Relaxed structures: Hf2SnGeO8

One point defect at a time was put into Hf2SnGeO8: O vacancy (site 1 of 6); Hf vacancy (site 1 of 3); Hf vacancy (site 2 of 3). The perfect cell has 24 atoms. Its lattice was held, and the atoms relaxed.

A neutral O vacancy (site 1 of 6) in Hf2SnGeO8 (Pmmm), 24-atom cell, relaxed in r2SCAN (VASP):
23
Lattice="0 6.2674 0 4.7052 0 -4.705 -4.7166 0 -4.7168" pbc="T T T"
O 0.872 6.236 -8.397
Hf 2.277 3.102 -6.994
Ge 2.288 6.241 -7.005
O 1.401 1.427 -6.118
O 1.396 4.789 -6.112
O -1.008 0.031 -5.596
O -1.032 3.161 -5.619
O 3.68 6.236 -5.588
Hf -0.056 1.583 -4.66
Hf -0.085 4.738 -4.631
O -3.737 3.063 -3.851
O 0.88 0.031 -3.708
O 0.902 3.161 -3.684
O 3.292 4.598 -3.292
O -1.519 1.416 -3.198
O -1.531 4.81 -3.186
O 3.094 1.791 -3.094
Hf 2.524 0.021 -2.524
Ge 2.412 3.269 -2.412
O 1.518 4.631 -1.518
O -0.866 3.063 -0.98
Sn 0.504 1.495 -0.504
Sn 0.054 4.642 -0.054

A neutral O vacancy (site 1 of 6) in Hf2SnGeO8 (Pmmm), 24-atom cell, relaxed in PBEsol (VASP):
23
Lattice="0 6.2695 0 4.7051 0 -4.7049 -4.7211 0 -4.7213" pbc="T T T"
O 0.853 6.243 -8.393
Hf 2.272 3.104 -6.992
Ge 2.282 6.245 -7.003
O 1.394 1.433 -6.115
O 1.389 4.785 -6.11
O -1.016 0.033 -5.597
O -1.036 3.162 -5.611
O 3.672 6.243 -5.574
Hf -0.064 1.585 -4.657
Hf -0.091 4.742 -4.63
O -3.727 3.061 -3.863
O 0.876 0.033 -3.705
O 0.89 3.162 -3.685
O 3.297 4.59 -3.297
O -1.524 1.418 -3.197
O -1.536 4.812 -3.185
O 3.096 1.793 -3.095
Hf 2.541 0.012 -2.541
Ge 2.408 3.266 -2.408
O 1.527 4.651 -1.527
O -0.858 3.061 -0.995
Sn 0.517 1.489 -0.517
Sn 0.062 4.64 -0.062

A neutral Hf vacancy (site 2 of 3) in Hf2SnGeO8 (Pmmm), 24-atom cell, spin-polarized, relaxed in r2SCAN (VASP):
{"group": "Pmmm", "cell": {"a": 6.267, "b": 6.654, "c": 6.67}, "sites": [["Ge", "1c", 0, 0, 0.5], ["Ge", "1f", 0.5, 0.5, 0], ["Hf", "1e", 0, 0.5, 0], ["Hf", "2l", 0.2523, 0.5, 0.5], ["O", "2q", 0, 0, 0.1993], ["O", "2r", 0, 0.5, 0.3026], ["O", "2s", 0.5, 0, 0.1927], ["O", "2t", 0.5, 0.5, 0.2941], ["O", "4y", 0.2676, 0.3136, 0], ["O", "4z", 0.2005, 0.1973, 0.5], ["Sn", "2i", 0.2495, 0, 0]]}

A neutral Hf vacancy (site 2 of 3) in Hf2SnGeO8 (Pmmm), 24-atom cell, spin-polarized, relaxed in PBEsol (VASP):
{"group": "Pmmm", "cell": {"a": 6.27, "b": 6.654, "c": 6.677}, "sites": [["Ge", "1c", 0, 0, 0.5], ["Ge", "1f", 0.5, 0.5, 0], ["Hf", "1e", 0, 0.5, 0], ["Hf", "2l", 0.2531, 0.5, 0.5], ["O", "2q", 0, 0, 0.1992], ["O", "2r", 0, 0.5, 0.3031], ["O", "2s", 0.5, 0, 0.1986], ["O", "2t", 0.5, 0.5, 0.2937], ["O", "4y", 0.267, 0.3138, 0], ["O", "4z", 0.207, 0.1956, 0.5], ["Sn", "2i", 0.2528, 0, 0]]}
